Relaxed structures from a DFT study of interstitial F in BeO (P63mc)

They can include metastable forms and reference structures, such as a clean host or a free molecule. Learned potentials proposed many of the starting structures, and made any amorphous part.

A periodic cell (Be52FO52, charge +1), relaxed in r2SCAN with forces of up to 0.15 eV/Å left:
105
Lattice="6.7271 6.991 0 -2.6908 9.3213 0 4.0363 2.3303 8.741" pbc="T T T"
Be 2.715 6.166 0.003
Be 4.017 8.526 0.004
Be 2.787 10.878 0.018
Be 5.375 10.873 0.009
Be 1.369 13.181 0.004
Be 4.04 13.181 0.016
Be 0.047 5.997 0.055
Be 1.517 8.589 0.06
Be 0.236 10.864 0.105
Be -1.374 8.36 0.181
O 1.366 3.844 1.642
O 2.705 6.187 1.644
O 5.408 6.189 1.643
O 1.357 8.514 1.65
O 6.759 8.503 1.603
O 0.028 6.163 1.655
O -1.327 8.44 1.745
O 4.048 8.518 1.655
O 2.728 10.849 1.67
O 5.402 10.845 1.657
O 0.074 10.864 1.716
O 1.368 13.185 1.652
O 4.053 13.17 1.662
Be 2.712 3.089 2.196
Be 1.379 5.389 2.196
Be 4.056 5.422 2.17
Be 0.038 7.707 2.241
Be 2.716 7.729 2.198
Be 5.405 7.734 2.179
Be -1.304 10.063 2.179
Be 1.388 10.074 2.228
Be 4.065 10.067 2.195
Be 6.754 10.063 2.179
Be 2.706 12.402 2.191
Be 5.395 12.39 2.201
Be 4.027 14.706 2.234
O 2.682 3.079 3.821
O 1.36 5.407 3.833
O 4.045 5.438 3.803
O 2.702 7.745 3.835
O 5.403 7.738 3.827
O 8.087 7.735 3.831
O 4.058 10.066 3.847
O 6.738 10.062 3.826
O 2.696 12.406 3.841
O 5.404 12.398 3.837
O 0.027 7.733 3.861
O 1.362 10.062 3.851
O 4.041 14.725 3.857
Be 4.003 3.89 4.297
Be 4.056 8.498 4.349
Be 2.697 10.842 4.335
Be 1.349 3.857 4.366
Be 2.698 6.193 4.364
Be 5.39 6.185 4.371
Be 1.363 8.517 4.393
Be 6.745 8.511 4.367
Be 0.009 10.851 4.367
Be 5.411 10.85 4.352
Be 4.063 13.179 4.362
Be 6.749 13.174 4.383
Be 5.394 15.506 4.38
O 3.942 3.924 5.894
O 2.683 6.217 6.01
O 5.39 6.18 6.023
O 1.359 8.536 6.038
O 4.052 8.515 6.018
O 6.739 8.515 6.021
O 9.43 8.527 6.024
O 2.703 10.847 5.99
O 5.386 10.848 6.03
O 8.048 10.858 6.012
O 4.057 13.17 6.002
O 6.739 13.187 6.023
O 5.391 15.506 6.03
Be 4.043 10.072 6.342
Be 2.619 12.461 6.29
Be 2.663 3.097 6.527
Be 4.018 5.438 6.53
Be 5.407 7.724 6.548
Be 6.736 10.062 6.548
Be 8.08 12.411 6.55
Be 2.692 7.749 6.553
Be 8.087 7.737 6.553
Be 1.357 10.092 6.556
Be 5.406 12.411 6.559
Be 4.046 14.711 6.558
Be 6.74 14.739 6.558
O 2.244 12.645 7.777
O 6.76 5.357 8.22
O 3.996 5.487 8.197
O 5.42 7.7 8.204
O 8.093 7.731 8.206
O 2.702 7.763 8.216
F 4.115 9.904 8.234
O 6.723 10.052 8.206
O 9.327 10.082 8.195
O 5.55 12.405 8.22
O 8.11 12.409 8.208
O 6.757 14.745 8.214
O 8.114 17.075 8.226
O 3.279 12.027 8.483
Be 3.859 3.964 8.727
Be 5.407 6.137 8.737
Be 9.417 8.536 8.739

A periodic cell (Be52FO52, charge +1), relaxed in r2SCAN with forces of up to 0.15 eV/Å left:
105
Lattice="6.7271 6.991 0 -2.6908 9.3213 0 4.0363 2.3303 8.741" pbc="T T T"
Be 1.459 4.017 0.033
Be 5.344 6.142 0.021
Be 0.013 6.234 0.013
Be 2.716 6.252 0.016
Be -1.316 8.469 0.019
Be 1.357 8.545 0.011
Be 4.059 8.548 0.016
Be -0.018 10.854 0.02
Be 2.68 10.866 0.014
Be 5.273 11.015 0.032
Be 1.338 13.174 0.018
Be 4.008 13.226 0.024
O -0.008 2.452 0.366
O 1.387 3.943 1.672
O 4.028 3.857 1.675
O 0.007 6.211 1.663
O 2.709 6.23 1.675
O 5.357 6.174 1.679
O -1.33 8.502 1.67
O 1.351 8.541 1.665
O 4.077 8.539 1.669
O -0.037 10.853 1.677
O 2.688 10.866 1.667
O 5.343 10.944 1.667
O 4.017 13.211 1.676
F 6.725 8.257 2.014
Be 6.724 10.184 2.063
Be 2.687 3.097 2.212
Be 4.016 5.399 2.211
Be 1.358 5.47 2.215
Be 0.021 7.74 2.207
Be 2.692 7.778 2.202
Be 1.356 10.088 2.197
Be 4.04 10.103 2.207
Be 2.687 12.417 2.208
Be 5.372 12.462 2.219
Be 4.031 14.74 2.214
Be 5.266 7.653 2.293
Be -1.233 9.971 2.295
O 2.69 7.767 3.846
O 1.349 10.087 3.839
O 4.04 10.088 3.845
O 6.729 10.082 3.785
O 2.696 3.093 3.872
O 1.344 5.439 3.85
O 4.029 5.41 3.88
O 5.345 7.735 3.896
O 8.106 7.727 3.895
O 0.005 7.753 3.854
O 2.682 12.421 3.876
O 5.384 12.428 3.855
O 4.037 14.75 3.857
Be 1.328 3.879 4.354
Be 4.031 3.866 4.377
Be 2.676 6.22 4.375
Be 5.389 6.195 4.4
Be 1.342 8.537 4.382
Be 4.023 8.542 4.404
Be 6.73 8.537 4.37
Be 0.015 10.849 4.395
Be 2.695 10.849 4.373
Be 5.39 10.863 4.364
Be 4.045 13.197 4.383
Be 6.728 13.198 4.393
Be 5.389 15.503 4.414
O 2.68 6.232 6.019
O 5.396 6.218 6.032
O 1.332 8.542 6.029
O 4.034 8.539 6.042
O 9.418 8.517 6.022
O 6.74 8.552 6.021
O 2.693 10.844 6.013
O 5.385 10.868 6.025
O 8.059 10.874 6.01
O 4.046 13.195 6.028
O 6.731 13.199 6.041
O 5.377 15.513 6.05
O 4.033 3.888 6.187
Be 4.033 5.503 6.463
Be 9.331 10.039 6.516
Be 2.769 12.364 6.518
Be 8.065 7.743 6.567
Be 2.674 7.796 6.564
Be 5.401 7.795 6.558
Be 1.342 10.081 6.565
Be 4.049 10.084 6.564
Be 6.722 10.101 6.567
Be 5.396 12.419 6.569
Be 8.071 12.428 6.557
Be 4.038 14.743 6.572
Be 6.725 14.748 6.577
O 4.039 5.851 8.13
Be 4.034 3.545 8.247
O 6.699 5.42 8.223
O 8.054 7.726 8.225
O 2.654 7.847 8.216
O 5.426 7.841 8.212
O 9.34 9.973 8.158
O 4.06 10.085 8.215
O 6.746 10.122 8.222
O 2.761 12.3 8.159
O 5.382 12.428 8.224
O 8.097 12.435 8.216
O 6.721 14.748 8.23
O 8.059 17.087 8.226

A periodic cell (Be52FO52, charge +2, net moment 1 μB), relaxed in HSE06:
105
Lattice="6.7271 6.991 0 -2.6908 9.3213 0 4.0363 2.3303 8.741" pbc="T T T"
Be 1.387 8.542 0.002
Be 0.038 10.877 0.002
O 2.349 5.918 1.264
O 1.337 3.855 1.645
O -0.057 6.22 1.646
O 4.088 3.917 1.663
F 5.56 6.177 1.703
O 1.422 8.54 1.677
O 6.766 8.541 1.659
O -1.274 8.557 1.66
O 4.114 8.62 1.673
O 0.039 10.894 1.659
O 2.722 10.888 1.659
O 5.416 10.892 1.654
O 4.051 13.218 1.658
O 3.263 6.501 1.955
Be 2.713 3.113 2.196
Be 1.103 5.333 2.227
Be 0.065 7.773 2.199
Be -1.288 10.11 2.201
Be 1.37 10.13 2.197
Be 6.741 10.091 2.193
Be 4.08 10.18 2.201
Be 2.732 12.408 2.201
Be 5.369 12.426 2.195
Be 4.264 14.687 2.245
Be 4.313 5.294 2.339
Be 5.445 7.975 2.271
Be 2.768 8.046 2.355
O 2.729 3.126 3.838
O 1.386 5.459 3.798
O 0.047 7.778 3.84
O 5.418 7.781 3.845
O 8.112 7.78 3.849
O 1.38 10.117 3.844
O 4.078 10.123 3.841
O 6.763 10.108 3.839
O 2.73 12.438 3.843
O 5.418 12.439 3.841
O 4.094 14.762 3.834
O 4.122 5.429 3.878
O 2.728 7.836 3.916
Be 1.386 3.894 4.374
Be 4.08 3.858 4.412
Be 2.724 6.243 4.393
Be 5.458 6.224 4.411
Be 1.36 8.578 4.414
Be 4.073 8.595 4.423
Be 6.782 8.564 4.387
Be 0.042 10.892 4.37
Be 2.729 10.888 4.386
Be 5.418 10.895 4.385
Be 4.078 13.2 4.399
Be 6.754 13.227 4.389
Be 5.439 15.543 4.381
O 4.072 3.882 6.035
O 2.723 6.219 6.016
O 5.421 6.206 6.014
O 6.758 8.548 6.036
O 1.366 8.557 6.04
O 4.059 8.566 6.026
O 9.46 8.558 6.03
O 2.733 10.883 6.029
O 5.418 10.886 6.025
O 8.109 10.89 6.013
O 4.073 13.209 6.034
O 6.763 13.212 6.025
O 5.416 15.531 6.014
Be 2.724 3.133 6.534
Be 8.121 7.748 6.487
Be 5.368 7.751 6.498
Be 1.406 10.099 6.537
Be 6.761 10.132 6.527
Be 4.064 5.436 6.555
Be 2.711 7.775 6.556
Be 4.076 10.114 6.567
Be 2.733 12.432 6.569
Be 5.419 12.435 6.567
Be 8.102 12.441 6.559
Be 4.075 14.754 6.562
Be 6.759 14.758 6.564
O 5.335 7.728 8.108
O 4.05 5.422 8.203
O 6.758 5.447 8.217
O 2.698 7.765 8.201
O 8.122 7.761 8.162
O 4.077 10.101 8.219
O 6.766 10.079 8.196
O 9.444 10.094 8.215
O 2.726 12.432 8.219
O 5.417 12.424 8.221
O 8.098 12.425 8.209
O 6.749 14.762 8.216
O 8.115 17.095 8.207
Be 6.712 8.486 8.362
Be 9.465 8.544 8.456
Be 4.077 3.883 8.733
Be 5.385 6.188 8.706
Be 4.024 8.546 8.71
Be 2.745 10.887 8.74
Be 8.102 10.888 8.729
Be 6.755 13.206 8.739
Be 9.44 13.206 8.731
Be 5.413 15.527 8.728
Be 8.095 15.529 8.73

A periodic cell (Be52FO52, charge +1), relaxed in HSE06:
105
Lattice="6.7271 6.991 0 -2.6908 9.3213 0 4.0363 2.3303 8.741" pbc="T T T"
Be 0.05 1.36 0.002
O 5.943 10.537 1.12
O 1.495 3.852 1.607
O 4.069 3.892 1.614
O -0.004 6.17 1.623
O 2.699 6.209 1.613
O 5.372 6.242 1.614
O 6.823 8.42 1.609
O -1.309 8.498 1.612
O 1.355 8.515 1.616
O 4.04 8.571 1.624
O 0.004 10.844 1.614
O 2.578 10.869 1.625
O 3.99 13.303 1.624
O 4.885 11.158 1.739
Be 4.047 5.44 2.149
Be 6.98 9.947 2.138
Be 2.78 3.073 2.158
Be 1.368 5.414 2.159
Be 0.027 7.737 2.155
Be 2.696 7.748 2.154
Be 5.391 7.776 2.155
Be -1.285 10.018 2.167
Be 1.307 10.067 2.162
Be 3.838 10.062 2.231
Be 2.683 12.442 2.156
Be 5.32 12.609 2.231
Be 4.025 14.805 2.156
O 6.745 10.085 3.738
O 2.715 3.082 3.797
O 1.36 5.418 3.802
O 4.054 5.426 3.804
O 2.702 7.747 3.805
O 8.094 7.749 3.809
O 0.018 7.751 3.802
O 5.396 7.77 3.792
O 1.346 10.078 3.811
O 4.009 10.072 3.838
O 2.707 12.414 3.801
O 5.387 12.455 3.838
O 4.049 14.765 3.803
Be 1.367 3.867 4.323
Be 4.053 3.856 4.315
Be 2.702 6.2 4.319
Be 5.409 6.22 4.312
Be 1.354 8.531 4.336
Be 4.044 8.524 4.345
Be 6.743 8.528 4.329
Be 0.014 10.855 4.348
Be 5.383 10.868 4.309
Be 6.743 13.202 4.347
Be 5.402 15.522 4.34
Be 2.682 10.863 4.358
Be 4.035 13.211 4.353
O 4.059 3.854 5.961
O 2.719 6.193 5.998
O 5.419 6.209 5.959
O 1.359 8.531 5.982
O 4.056 8.522 5.987
O 6.744 8.534 5.978
O 9.433 8.533 5.994
O 2.706 10.854 5.994
O 5.4 10.857 5.966
O 8.085 10.857 5.972
O 4.045 13.196 5.992
O 6.745 13.196 5.986
O 5.408 15.525 5.987
Be 4.09 5.406 6.332
Be 2.704 3.093 6.5
Be 2.704 7.775 6.495
Be 5.404 7.758 6.506
Be 8.09 7.757 6.517
Be 1.359 10.086 6.521
Be 4.059 10.078 6.514
Be 6.739 10.084 6.512
Be 2.717 12.397 6.509
Be 5.395 12.409 6.506
Be 8.069 12.404 6.489
Be 4.076 14.744 6.507
Be 6.747 14.747 6.522
F 4.267 5.311 7.988
O 2.686 7.787 8.148
O 8.043 12.416 8.141
O 6.785 5.414 8.163
O 5.402 7.731 8.172
O 8.088 7.76 8.173
O 4.063 10.06 8.17
O 6.752 10.087 8.168
O 9.443 10.109 8.167
O 2.727 12.382 8.162
O 5.386 12.397 8.156
O 6.751 14.746 8.181
O 8.079 17.096 8.171
Be 9.219 13.312 8.611
Be 5.567 6.25 8.738
Be 4.053 8.516 8.712
Be 6.752 8.547 8.705
Be 9.419 8.538 8.707
Be 2.728 10.828 8.703
Be 5.398 10.849 8.704
Be 8.085 10.876 8.714
Be 4.065 13.171 8.706
Be 6.681 13.194 8.713
Be 5.425 15.529 8.707
Be 8.057 15.571 8.717

A periodic cell (Be52FO52, net moment 1 μB), relaxed in HSE06:
105
Lattice="6.7271 6.991 0 -2.6908 9.3213 0 4.0363 2.3303 8.741" pbc="T T T"
Be -0.007 6.217 0
Be -1.315 8.544 0.001
Be 1.375 8.546 0.006
Be 4.072 8.532 0.009
Be 0.004 10.865 0.003
Be 2.706 10.878 0.008
Be 5.385 10.887 0
Be 4.03 13.234 0.012
O 4.785 5.998 1.114
O 3.977 3.804 1.647
O 1.35 3.907 1.647
O -1.194 8.526 1.644
O 6.78 8.663 1.637
O -0.02 6.211 1.657
O 2.564 6.213 1.658
O 1.409 8.557 1.653
O 4.087 8.554 1.675
O 0.011 10.859 1.655
O 2.708 10.89 1.656
O 5.381 10.897 1.655
O 4.038 13.248 1.676
Be 2.666 3.073 2.187
Be 3.853 5.344 2.152
Be 1.298 5.441 2.196
Be 0.095 7.763 2.184
Be 2.724 7.76 2.192
Be -1.32 10.098 2.182
Be 1.368 10.104 2.187
Be 4.04 10.121 2.195
Be 6.754 10.162 2.182
Be 2.681 12.448 2.191
Be 5.379 12.429 2.196
F 6.099 6.598 2.251
Be 5.469 7.997 2.311
Be 4.305 14.702 2.324
O 2.695 3.11 3.84
O 1.357 5.441 3.849
O 4.064 5.455 3.786
O 0.046 7.763 3.84
O 2.716 7.779 3.844
O 8.077 7.764 3.841
O 1.358 10.104 3.839
O 4.04 10.124 3.847
O 6.745 10.126 3.837
O 2.704 12.437 3.839
O 5.403 12.421 3.85
O 5.375 7.871 3.933
O 4.132 14.688 3.945
Be 1.357 3.898 4.376
Be 4.056 3.895 4.355
Be 2.709 6.229 4.364
Be 5.421 6.234 4.354
Be 1.371 8.546 4.372
Be 4.028 8.584 4.413
Be 6.744 8.587 4.396
Be 0.011 10.878 4.365
Be 2.698 10.89 4.371
Be 5.398 10.881 4.383
Be 4.064 13.17 4.42
Be 6.748 13.206 4.387
Be 5.435 15.52 4.4
O 4.057 3.903 6
O 2.705 6.223 6.016
O 5.396 6.223 6.006
O 1.356 8.546 6.02
O 9.429 8.549 6.016
O 4.026 8.563 6.047
O 6.729 8.569 6.01
O 2.704 10.883 6.02
O 5.399 10.878 6.033
O 8.083 10.887 6.019
O 6.741 13.209 6.036
O 5.405 15.519 6.014
O 4.049 13.184 6.053
Be 2.71 3.138 6.521
Be 4.051 5.453 6.545
Be 5.381 7.779 6.545
Be 8.048 7.751 6.477
Be 1.373 10.096 6.533
Be 4.044 14.75 6.549
Be 2.694 7.775 6.567
Be 4.051 10.109 6.567
Be 6.746 10.107 6.565
Be 2.698 12.429 6.563
Be 5.4 12.426 6.577
Be 8.088 12.434 6.561
Be 6.743 14.761 6.567
O 7.968 7.699 8.057
O 6.712 5.415 8.198
O 4.038 5.455 8.189
O 2.679 7.779 8.215
O 5.358 7.768 8.192
O 4.06 10.101 8.207
O 6.754 10.094 8.216
O 9.446 10.125 8.151
O 2.695 12.425 8.213
O 5.399 12.429 8.221
O 8.086 12.429 8.214
O 6.733 14.766 8.219
O 8.093 17.096 8.178
Be 9.376 8.525 8.471
Be 4.05 3.908 8.729
Be 5.379 6.22 8.732
Be 6.696 8.537 8.724
Be 5.359 15.511 8.718

A periodic cell (Be52FO52, charge -1), relaxed in HSE06:
105
Lattice="6.7271 6.991 0 -2.6908 9.3213 0 4.0363 2.3303 8.741" pbc="T T T"
Be 4.052 8.542 0.002
Be -0.014 10.861 0.002
Be 2.694 10.874 0.001
Be 4.032 13.219 0.006
O 5.216 6.115 1.508
O -1.174 8.453 1.513
O 6.722 8.739 1.51
O 4.011 3.846 1.637
O 1.363 3.911 1.637
O 0.015 6.188 1.638
O 2.661 6.216 1.636
O 1.394 8.543 1.641
O 4.05 8.549 1.648
O -0.005 10.863 1.65
O 2.692 10.876 1.645
O 5.361 10.917 1.639
O 4.027 13.216 1.652
Be 3.988 5.407 2.147
Be 0.053 7.742 2.148
Be 6.726 10.156 2.146
Be 2.679 3.088 2.183
Be 1.347 5.438 2.179
Be 2.716 7.767 2.181
Be 5.434 7.752 2.167
Be -1.383 10.059 2.172
Be 1.345 10.095 2.181
Be 4.042 10.1 2.18
Be 2.686 12.432 2.182
Be 5.372 12.451 2.182
Be 4.024 14.812 2.173
F 6.727 6.992 2.656
O 2.703 3.121 3.839
O 1.344 5.439 3.834
O 4.036 5.444 3.821
O -0.004 7.76 3.82
O 2.67 7.774 3.834
O 1.362 10.096 3.835
O 4.03 10.111 3.833
O 6.733 10.098 3.817
O 2.686 12.413 3.835
O 5.39 12.41 3.836
O 5.291 7.824 3.95
O 8.166 7.815 3.955
O 4.035 14.649 3.952
Be 1.348 3.881 4.356
Be 4.045 3.897 4.355
Be 2.691 6.222 4.353
Be 5.381 6.217 4.392
Be 1.328 8.543 4.359
Be 3.998 8.564 4.399
Be 6.728 8.55 4.391
Be 0.037 10.895 4.401
Be 2.691 10.874 4.362
Be 5.391 10.863 4.357
Be 4.039 13.16 4.403
Be 6.722 13.204 4.363
Be 5.383 15.526 4.396
O 4.044 3.895 6.007
O 2.681 6.223 6.004
O 5.383 6.217 6.036
O 1.335 8.546 6.014
O 4.004 8.552 6.043
O 6.724 8.557 6.036
O 9.443 8.563 6.046
O 2.694 10.872 6.014
O 5.393 10.871 6.01
O 8.078 10.88 6.009
O 4.042 13.17 6.05
O 6.726 13.203 6.02
O 5.385 15.519 6.041
Be 4.033 5.455 6.532
Be 5.371 7.776 6.543
Be 8.072 7.764 6.527
Be 4.047 10.097 6.54
Be 8.073 12.43 6.548
Be 2.7 3.119 6.551
Be 2.674 7.774 6.559
Be 1.351 10.098 6.555
Be 6.736 10.102 6.553
Be 2.69 12.422 6.554
Be 5.387 12.416 6.564
Be 4.034 14.74 6.551
Be 6.727 14.756 6.559
O 4.032 5.482 8.15
O 6.718 5.422 8.203
O 8.039 7.743 8.151
O 2.682 7.776 8.205
O 5.38 7.77 8.193
O 4.078 10.084 8.158
O 6.742 10.098 8.2
O 9.417 10.105 8.179
O 2.685 12.427 8.183
O 5.388 12.425 8.212
O 8.075 12.43 8.2
O 6.725 14.757 8.208
O 8.077 17.084 8.184
Be 4.032 3.932 8.692
Be 5.38 6.221 8.726
Be 4.041 8.545 8.727
Be 6.725 8.539 8.725
Be 9.38 8.522 8.688
Be 2.731 10.854 8.695
Be 5.398 10.87 8.736
Be 9.416 13.217 8.732
Be 5.368 15.528 8.729

A periodic cell (Be52FO52, charge +3, net moment 2 μB), relaxed in HSE06:
105
Lattice="6.7271 6.991 0 -2.6908 9.3213 0 4.0363 2.3303 8.741" pbc="T T T"
Be 0.033 1.324 0.003
Be 1.563 3.956 0.004
O 5.785 10.64 1.11
O 1.416 3.855 1.607
O 0.006 6.194 1.627
O 2.693 6.188 1.627
O 5.375 6.231 1.62
O -1.32 8.511 1.615
O 1.368 8.531 1.622
O 4.032 8.547 1.626
O 6.774 8.49 1.604
O 0 10.859 1.617
O 2.652 10.857 1.618
O 1.383 13.203 1.62
O 4.036 13.247 1.619
O 5.005 11.088 1.888
Be 2.795 3.077 2.161
Be 1.363 5.431 2.18
Be 4.049 5.43 2.155
Be 2.679 7.713 2.154
Be 0.044 7.783 2.154
Be 5.374 7.755 2.176
Be -1.284 10.014 2.169
Be 1.298 10.078 2.158
Be 2.697 12.433 2.166
Be 4.016 14.811 2.153
Be 0.409 2.862 2.282
Be 3.683 9.905 2.315
Be 5.374 12.828 2.316
O 2.704 3.086 3.789
O 1.366 5.428 3.823
O 4.042 5.429 3.832
O 2.704 7.743 3.816
O 0.017 7.757 3.795
O 5.397 7.764 3.799
O 8.087 7.752 3.799
O 1.354 10.086 3.798
O 4.015 10.068 3.837
O 6.75 10.079 3.771
O 2.708 12.412 3.8
O 5.394 12.457 3.838
O 4.052 14.752 3.794
Be 4.05 3.846 4.312
Be 1.378 3.871 4.347
Be 2.7 6.207 4.3
Be 5.418 6.213 4.311
Be 1.348 8.542 4.335
Be 0.012 10.853 4.348
Be 5.4 15.521 4.346
Be 4.058 8.508 4.362
Be 6.742 8.504 4.363
Be 2.672 10.875 4.379
Be 5.391 10.868 4.352
Be 4.018 13.214 4.374
Be 6.756 13.22 4.367
O 4.052 3.845 5.96
O 5.422 6.207 5.961
O 4.072 8.539 5.983
O 6.74 8.524 5.989
O 9.427 8.535 5.989
O 1.352 8.55 5.975
O 8.078 10.838 5.97
O 2.703 10.862 6.002
O 5.403 10.862 5.975
O 4.039 13.196 6
O 6.73 13.198 5.985
O 5.404 15.524 5.989
O 2.713 6.197 6.122
Be 4.127 5.38 6.262
Be 2.699 3.077 6.507
Be 5.41 7.756 6.515
Be 8.091 7.752 6.523
Be 2.708 7.888 6.459
Be 1.347 10.102 6.524
Be 4.061 10.098 6.521
Be 6.732 10.064 6.524
Be 7.978 12.344 6.461
Be 2.714 12.4 6.517
Be 5.38 12.414 6.519
Be 4.079 14.745 6.512
Be 6.74 14.757 6.517
Be 2.634 6.242 7.862
F 4.111 5.389 8.006
O 2.709 7.777 8.118
O 8.069 12.4 8.117
O 6.766 5.42 8.172
O 5.401 7.74 8.181
O 8.087 7.75 8.178
O 4.062 10.073 8.172
O 6.748 10.083 8.176
O 9.439 10.091 8.175
O 2.714 12.4 8.171
O 5.395 12.41 8.166
O 6.76 14.739 8.172
O 8.085 17.081 8.175
Be 4.061 8.536 8.695
Be 6.76 8.546 8.706
Be 9.418 8.512 8.704
Be 2.723 10.829 8.699
Be 5.4 10.859 8.701
Be 8.079 10.854 8.695
Be 4.064 13.18 8.704
Be 6.718 13.195 8.688
Be 5.436 15.524 8.702
Be 8.076 15.541 8.691

A periodic cell (Be52FO52, charge +3, net moment 2 μB), relaxed in DD-RSH-CAM:
105
Lattice="6.7271 6.991 0 -2.6908 9.3213 0 4.0363 2.3303 8.741" pbc="T T T"
Be 0.032 1.301 0.015
Be 1.581 3.969 0.017
O 5.79 10.637 1.111
O 1.421 3.852 1.613
O 0.007 6.198 1.63
O 2.695 6.189 1.627
O 5.378 6.227 1.62
O -1.319 8.513 1.616
O 1.366 8.532 1.623
O 4.032 8.543 1.628
O 6.78 8.486 1.609
O 0.004 10.857 1.62
O 2.652 10.854 1.62
O 1.385 13.2 1.618
O 4.039 13.248 1.621
O 5.025 11.076 1.867
Be 2.8 3.08 2.163
Be 1.366 5.433 2.183
Be 4.051 5.427 2.156
Be 2.677 7.711 2.152
Be 5.373 7.749 2.182
Be 0.046 7.787 2.154
Be -1.282 10.011 2.17
Be 1.303 10.083 2.156
Be 2.7 12.432 2.171
Be 4.016 14.805 2.152
Be 0.431 2.848 2.293
Be 3.667 9.893 2.317
Be 5.377 12.848 2.319
O 2.708 3.087 3.791
O 1.364 5.425 3.825
O 4.04 5.43 3.832
O 2.702 7.742 3.816
O 0.016 7.756 3.796
O 5.396 7.764 3.803
O 8.087 7.751 3.8
O 1.352 10.086 3.799
O 4.012 10.066 3.831
O 6.758 10.075 3.772
O 2.71 12.413 3.805
O 5.393 12.46 3.832
O 4.048 14.755 3.796
Be 4.053 3.849 4.314
Be 2.697 6.206 4.295
Be 5.415 6.214 4.314
Be 1.347 8.543 4.334
Be 0.012 10.854 4.348
Be 5.399 15.521 4.346
Be 1.382 3.87 4.351
Be 4.057 8.511 4.362
Be 6.742 8.502 4.366
Be 2.673 10.874 4.377
Be 5.39 10.868 4.351
Be 4.02 13.215 4.375
Be 6.752 13.218 4.367
O 4.052 3.852 5.961
O 5.417 6.204 5.963
O 4.069 8.542 5.983
O 6.739 8.523 5.991
O 9.427 8.536 5.99
O 1.351 8.553 5.973
O 8.077 10.838 5.972
O 2.702 10.865 6
O 5.4 10.864 5.975
O 4.039 13.197 6
O 6.728 13.198 5.983
O 5.403 15.522 5.989
O 2.707 6.198 6.123
Be 4.123 5.382 6.276
Be 2.702 3.079 6.507
Be 5.407 7.755 6.513
Be 8.091 7.751 6.522
Be 2.706 7.893 6.458
Be 1.347 10.104 6.523
Be 4.059 10.1 6.518
Be 6.73 10.064 6.519
Be 7.971 12.342 6.461
Be 2.712 12.403 6.516
Be 5.379 12.417 6.519
Be 4.076 14.746 6.511
Be 6.74 14.757 6.518
Be 2.63 6.246 7.833
F 4.085 5.405 7.985
O 2.71 7.778 8.111
O 8.069 12.401 8.11
O 6.763 5.422 8.175
O 5.403 7.74 8.184
O 8.087 7.752 8.179
O 4.063 10.073 8.17
O 6.746 10.082 8.173
O 9.438 10.09 8.181
O 2.71 12.401 8.172
O 5.391 12.409 8.167
O 6.76 14.739 8.177
O 8.085 17.082 8.175
Be 4.061 8.537 8.693
Be 6.76 8.549 8.705
Be 9.417 8.51 8.703
Be 2.724 10.826 8.697
Be 5.4 10.86 8.701
Be 8.076 10.856 8.691
Be 4.061 13.18 8.705
Be 6.717 13.192 8.687
Be 5.439 15.525 8.701
Be 8.078 15.543 8.689

A periodic cell (Be52FO52, charge +2, net moment 1 μB), relaxed in DD-RSH-CAM:
105
Lattice="6.7271 6.991 0 -2.6908 9.3213 0 4.0363 2.3303 8.741" pbc="T T T"
Be 1.386 8.539 0.001
Be -1.295 8.556 0.001
Be 0.037 10.879 0.005
Be 2.719 10.876 0
O 2.361 5.932 1.27
O 1.327 3.854 1.649
O 4.09 3.914 1.667
O -0.048 6.216 1.652
F 5.551 6.155 1.727
O 1.419 8.545 1.679
O 6.76 8.54 1.662
O -1.277 8.554 1.664
O 4.11 8.62 1.675
O 0.038 10.892 1.663
O 2.724 10.891 1.662
O 5.413 10.893 1.655
O 4.061 13.215 1.664
O 3.253 6.494 1.954
Be 2.708 3.115 2.198
Be 1.105 5.324 2.232
Be 0.064 7.772 2.204
Be -1.292 10.109 2.203
Be 1.372 10.134 2.202
Be 6.741 10.09 2.193
Be 4.082 10.176 2.2
Be 2.737 12.409 2.204
Be 5.377 12.425 2.196
Be 4.258 14.687 2.249
Be 4.319 5.288 2.343
Be 5.441 7.99 2.28
Be 2.767 8.053 2.353
O 2.731 3.125 3.839
O 1.382 5.459 3.803
O 0.046 7.779 3.845
O 5.417 7.785 3.848
O 1.38 10.118 3.849
O 4.077 10.124 3.844
O 6.761 10.106 3.842
O 2.731 12.435 3.847
O 5.418 12.439 3.845
O 4.098 14.757 3.84
O 4.121 5.429 3.877
O 2.729 7.835 3.911
O 8.113 7.78 3.85
Be 1.386 3.891 4.368
Be 4.083 3.861 4.409
Be 2.722 6.242 4.396
Be 5.458 6.221 4.406
Be 1.363 8.576 4.412
Be 4.07 8.596 4.422
Be 6.782 8.564 4.386
Be 0.042 10.892 4.367
Be 2.731 10.887 4.386
Be 5.418 10.895 4.385
Be 4.078 13.197 4.401
Be 6.751 13.227 4.391
Be 5.437 15.543 4.381
O 4.072 3.881 6.031
O 2.724 6.219 6.016
O 5.419 6.206 6.008
O 6.758 8.548 6.035
O 1.367 8.557 6.038
O 4.059 8.565 6.023
O 9.46 8.556 6.028
O 2.733 10.884 6.03
O 5.419 10.888 6.026
O 8.111 10.892 6.007
O 4.071 13.211 6.037
O 6.762 13.212 6.027
O 5.419 15.531 6.014
Be 2.723 3.134 6.524
Be 5.367 7.749 6.496
Be 8.12 7.747 6.479
Be 1.408 10.098 6.531
Be 6.762 10.134 6.519
Be 4.065 5.434 6.554
Be 2.712 7.776 6.554
Be 4.077 10.114 6.565
Be 2.732 12.432 6.57
Be 5.416 12.437 6.568
Be 8.102 12.442 6.557
Be 4.074 14.757 6.56
Be 6.76 14.759 6.564
O 5.345 7.732 8.102
O 4.053 5.423 8.202
O 6.758 5.448 8.216
O 2.699 7.768 8.2
O 8.119 7.761 8.153
O 4.073 10.099 8.22
O 6.767 10.087 8.184
O 9.446 10.092 8.208
O 2.726 12.431 8.222
O 5.417 12.423 8.224
O 8.099 12.427 8.207
O 6.751 14.762 8.217
O 8.112 17.093 8.202
Be 6.715 8.496 8.353
Be 9.462 8.543 8.424
Be 4.076 3.883 8.733
Be 5.388 6.192 8.707
Be 4.029 8.543 8.712
Be 8.106 10.89 8.724
Be 9.441 13.208 8.732
Be 5.414 15.528 8.729
Be 8.095 15.528 8.735
